Relaxed structures: Sb2RuCoO6

Hydrostatic pressure was applied to Sb2RuCoO6. The atoms and the lattice relaxed at each pressure.

Sb2RuCoO6 (P4mm), at 1 GPa, spin-polarized, relaxed in rev-vdW-DF2 (VASP):
{"group": "P4mm", "cell": {"a": 3.728, "c": 8.95}, "sites": [["Co", "1b", 0.5, 0.5, 0.786], ["O", "1b", 0.5, 0.5, 0.0983], ["O", "1b", 0.5, 0.5, 0.5728], ["O", "2c", 0, 0.5, 0.3741], ["O", "2c", 0, 0.5, 0.8577], ["Ru", "1b", 0.5, 0.5, 0.3041], ["Sb", "1a", 0, 0, 0.5264], ["Sb", "1a", 0, 0, 0.9925]]}

Sb2RuCoO6 (P4mm), at 2 GPa, spin-polarized, relaxed in rev-vdW-DF2 (VASP):
{"group": "P4mm", "cell": {"a": 3.72, "c": 8.889}, "sites": [["Co", "1b", 0.5, 0.5, 0.7871], ["O", "1b", 0.5, 0.5, 0.0961], ["O", "1b", 0.5, 0.5, 0.5723], ["O", "2c", 0, 0.5, 0.374], ["O", "2c", 0, 0.5, 0.8575], ["Ru", "1b", 0.5, 0.5, 0.3036], ["Sb", "1a", 0, 0, 0.5276], ["Sb", "1a", 0, 0, 0.994]]}

Sb2RuCoO6 (P4mm), at 4 GPa, relaxed in rev-vdW-DF2 (VASP):
{"group": "P4mm", "cell": {"a": 3.726, "c": 8.331}, "sites": [["Co", "1b", 0.5, 0.5, 0.8092], ["O", "1b", 0.5, 0.5, 0.0687], ["O", "1b", 0.5, 0.5, 0.5847], ["O", "2c", 0, 0.5, 0.3721], ["O", "2c", 0, 0.5, 0.8512], ["Ru", "1b", 0.5, 0.5, 0.2983], ["Sb", "1a", 0, 0, 0.0006], ["Sb", "1a", 0, 0, 0.5358]]}
